Relaxed structures: MgZnCl4

Biaxial strain was applied to MgZnCl4 in the (100) plane. Positive strain is tensile. Indices refer to the conventional cell of the ordered crystal (C2/m). On the hexagonal axes of the simpler crystal in which Mg and Zn aren't told apart, (100) is of the type {0001}. The atoms and the rest of the lattice relaxed, so that the only stress is the imposed one.

MgZnCl4 (C2/m), -1.6% biaxial strain in the (100) plane, relaxed in PBE+D3(BJ):
{"group": "C2/m", "cell": {"a": 12.028, "b": 3.532, "c": 6.111, "beta": 99.71}, "sites": [["Cl", "4i", 0.1176, 0, 0.3756], ["Cl", "4i", 0.1184, 0.5, 0.8708], ["Mg", "2a", 0, 0, 0], ["Zn", "2d", 0, 0.5, 0.5]]}

MgZnCl4 (C2/m), -0.8% biaxial strain in the (100) plane, relaxed in PBE+D3(BJ):
{"group": "C2/m", "cell": {"a": 11.973, "b": 3.56, "c": 6.161, "beta": 99.84}, "sites": [["Cl", "4i", 0.1173, 0, 0.3757], ["Cl", "4i", 0.118, 0.5, 0.8705], ["Mg", "2a", 0, 0, 0], ["Zn", "2d", 0, 0.5, 0.5]]}

MgZnCl4 (C2/m), +0.8% biaxial strain in the (100) plane, relaxed in PBE+D3(BJ):
{"group": "C2/m", "cell": {"a": 11.86, "b": 3.618, "c": 6.26, "beta": 100.11}, "sites": [["Cl", "4i", 0.1166, 0, 0.3758], ["Cl", "4i", 0.1173, 0.5, 0.8698], ["Mg", "2a", 0, 0, 0], ["Zn", "2d", 0, 0.5, 0.5]]}

MgZnCl4 (C2/m), +1.6% biaxial strain in the (100) plane, relaxed in PBE+D3(BJ):
{"group": "C2/m", "cell": {"a": 11.803, "b": 3.647, "c": 6.31, "beta": 100.25}, "sites": [["Cl", "4i", 0.1163, 0, 0.3758], ["Cl", "4i", 0.117, 0.5, 0.8695], ["Mg", "2a", 0, 0, 0], ["Zn", "2d", 0, 0.5, 0.5]]}

MgZnCl4 (C2/m), +1.6% biaxial strain in the (100) plane, other dimensions held, relaxed in PBE+D3(BJ):
{"group": "C2/m", "cell": {"a": 11.923, "b": 3.647, "c": 6.31, "beta": 100.13}, "sites": [["Cl", "4i", 0.1153, 0, 0.3754], ["Cl", "4i", 0.1159, 0.5, 0.8691], ["Mg", "2a", 0, 0, 0], ["Zn", "2d", 0, 0.5, 0.5]]}
